Relaxed structures: SrSnO3

The crystal structure of SrSnO3 at 2.5 GPa was changed from Pm-3m to Pnma, I4/mcm or Imma. The composition was held, and the atoms and the lattice relaxed at 2.5 GPa within each structure's symmetry.

SrSnO3 (Pm-3m), at 2.5 GPa, relaxed in PBEsol (VASP):
{"group": "Pm-3m", "cell": {"a": 4.043}, "sites": [["O", "3d", 0, 0, 0.5], ["Sn", "1a", 0, 0, 0], ["Sr", "1b", 0.5, 0.5, 0.5]]}

SrSnO3 (Pnma), at 2.5 GPa, relaxed in r2SCAN (VASP):
{"group": "Pnma", "cell": {"a": 5.709, "b": 8.062, "c": 5.705}, "sites": [["O", "4c", 0.013, 0.75, 0.5677], ["O", "8d", 0.2174, 0.5356, 0.2171], ["Sn", "4b", 0, 0, 0.5], ["Sr", "4c", 0.0268, 0.25, 0.9945]]}

SrSnO3 (Pnma), at 2.5 GPa, relaxed in PBEsol (VASP):
{"group": "Pnma", "cell": {"a": 5.713, "b": 8.047, "c": 5.689}, "sites": [["O", "4c", 0.0172, 0.75, 0.5744], ["O", "8d", 0.214, 0.5393, 0.2133], ["Sn", "4b", 0, 0, 0.5], ["Sr", "4c", 0.0329, 0.25, 0.9927]]}

SrSnO3 (I4/mcm), at 2.5 GPa, relaxed in r2SCAN (VASP):
{"group": "I4/mcm", "cell": {"a": 5.654, "c": 8.208}, "sites": [["O", "4a", 0, 0, 0.25], ["O", "8h", 0.197, 0.303, 0.5], ["Sn", "4c", 0, 0, 0], ["Sr", "4b", 0, 0.5, 0.25]]}

SrSnO3 (I4/mcm), at 2.5 GPa, relaxed in PBEsol (VASP):
{"group": "I4/mcm", "cell": {"a": 5.636, "c": 8.22}, "sites": [["O", "4a", 0, 0, 0.25], ["O", "8h", 0.1919, 0.3081, 0.5], ["Sn", "4c", 0, 0, 0], ["Sr", "4b", 0, 0.5, 0.25]]}

SrSnO3 (Imma), at 2.5 GPa, relaxed in r2SCAN (VASP):
{"group": "Imma", "cell": {"a": 5.696, "b": 8.022, "c": 5.751}, "sites": [["O", "4e", 0, 0.25, 0.5738], ["O", "8g", 0.25, 0.0404, 0.25], ["Sn", "4b", 0, 0, 0.5], ["Sr", "4e", 0, 0.25, 0.007]]}
